Relaxed structures: Ag2CdSnS2Se2

The Ag and Sn atoms of Ag2CdSnS2Se2 were arranged in different patterns on the sites that they share. All patterns used one cell of 16 atoms with 6 of these sites, and the atoms and the lattice relaxed.

Ag2CdSnS2Se2 (Fmm2), relaxed in PBEsol (VASP):
{"group": "Fmm2", "cell": {"a": 8.153, "b": 8.371, "c": 11.921}, "sites": [["Ag", "8b", 0.25, 0.25, 0.4986], ["Cd", "4a", 0, 0, 0.7682], ["S", "8d", 0.2392, 0, 0.3875], ["Se", "8c", 0, 0.2457, 0.1359], ["Sn", "4a", 0, 0, 0.2632]]}

Ag2CdSnS2Se2 (Ama2), relaxed in PBEsol (VASP):
{"group": "Ama2", "cell": {"a": 8.432, "b": 8.219, "c": 11.862}, "sites": [["Ag", "4a", 0, 0, 0.7482], ["Ag", "4b", 0.25, 0.2257, 0.47], ["Cd", "4b", 0.25, 0.2878, 0.9897], ["S", "8c", 0.0031, 0.2547, 0.8645], ["Se", "4b", 0.25, 0.0192, 0.6298], ["Se", "4b", 0.25, 0.4974, 0.6102], ["Sn", "4a", 0, 0, 0.2475]]}

Ag2CdSnS2Se2 (P1), relaxed in PBEsol (VASP):
16
Lattice="0.0069 -4.172 -5.6372 -0.0801 -4.1353 5.6155 -8.6507 -0.0734 0.0688" pbc="T T T"
Cd -4.816 -4.387 -3.19
Sn -8.58 -4.019 -2.576
S -6.531 -4.248 -1.291
S -1.945 -4.092 -1.234
Ag -6.181 -2.018 -0.203
Ag -1.97 -6.345 -0.069
Sn -2.226 -1.955 0.083
Ag -6.194 -6.097 0.417
Se -4.265 -2.59 1.533
Se -3.972 -6.321 1.608
Se -8.568 -6.108 1.561
Se -8.635 -2.027 1.566
Ag -5.202 -4.726 3.053
Cd -0.193 -4.066 3.289
S -2.511 -4.17 4.245
S -6.753 -3.908 4.604

Ag2CdSnS2Se2 (Aem2), relaxed in PBEsol (VASP):
{"group": "Aem2", "cell": {"a": 8.333, "b": 8.405, "c": 11.725}, "sites": [["Ag", "4a", 0, 0, 0.2643], ["Ag", "4c", 0.2577, 0.25, 0.477], ["Cd", "4c", 0.2322, 0.25, 0.9891], ["S", "4c", 0.0082, 0.25, 0.3694], ["S", "4c", 0.4927, 0.25, 0.8577], ["Se", "8d", 0.2425, 0.0084, 0.617], ["Sn", "4b", 0.5, 0, 0.2329]]}
